AuInSn (R3m)

AuInSn was derived from AgInSb (R3m; itself made from In by substitution) by replacing Sb by Sn, then replacing Ag by Au.

Method
VASP relaxed the cell in r2SCAN, with PBE PAW potentials (In_d, Sn_d, Au), a 500 eV cutoff, Gaussian smearing of 0.1 eV. A copy was also relaxed with PBEsol (VASP), the machine-learned potential SevenNet-0 and MS-PBEl (VASP).

Computing times, on virtual CPUs of a shared Intel Xeon server
Method | k-points | One run
r2SCAN (VASP) | 14×14×14 | not given
r2SCAN (GPAW) | 14×14×14 | 7.4 min on 8 CPUs
PBEsol (VASP) | 14×14×14 | not given
r2SCAN+rVV10 (VASP) | 14×14×14 | not given
MS-PBEl (VASP) | 14×14×14 | not given
SevenNet-0 | n/a | under 1 s on 1 CPU
One run is the wall time to compute the 3-atom cell from scratch, at fixed geometry with those k-points, plus any analysis of its bands, orbitals and charges, which differs between methods.

A machine-learned potential finds that this structure, once disturbed, distorts and gains at least 20 meV per atom. The Fermi velocity is from interpolated bands, which at times puts it 10 to 20% too low. MS-PBEl is a meta-GGA “made simple”, meant for molecules on metals. The density of states is a broadened average over interpolated bands, and can be 20% or more from the value at the Fermi level itself.

Properties
Formation energy (eV/atom): r2SCAN gives −0.030, PBEsol gives −0.069, SevenNet-0 gives −0.122, MS-PBEl gives −0.082
Volume per atom (Å³): r2SCAN gives 24.39, PBEsol gives 23.44, SevenNet-0 gives 24.99, MS-PBEl gives 23.94
Bulk modulus (GPa): SevenNet-0 gives 44
Density of states at E_F (states/eV per atom): r2SCAN gives 0.43, PBEsol gives 0.43, MS-PBEl gives 0.43
Mean Fermi velocity (10⁵ m/s): r2SCAN gives 10.9, PBEsol gives 10.5, MS-PBEl gives 10.8

It has no band gap in r2SCAN.

Stability
At 0 K, SevenNet-0 finds it unstable, with imaginary vibration in a supercell of 24 atoms (down to 34i cm⁻¹).

Structure
data_AuInSn
_symmetry_space_group_name_H-M 'R3m'
_symmetry_Int_Tables_number 160
_cell_length_a 3.672
_cell_length_b 3.672
_cell_length_c 18.799
_cell_angle_alpha 90
_cell_angle_beta 90
_cell_angle_gamma 120
loop_
_atom_site_label
_atom_site_fract_x
_atom_site_fract_y
_atom_site_fract_z
Au1 0 0 0.7775
In1 0 0 0.0102
Sn1 0 0 0.2122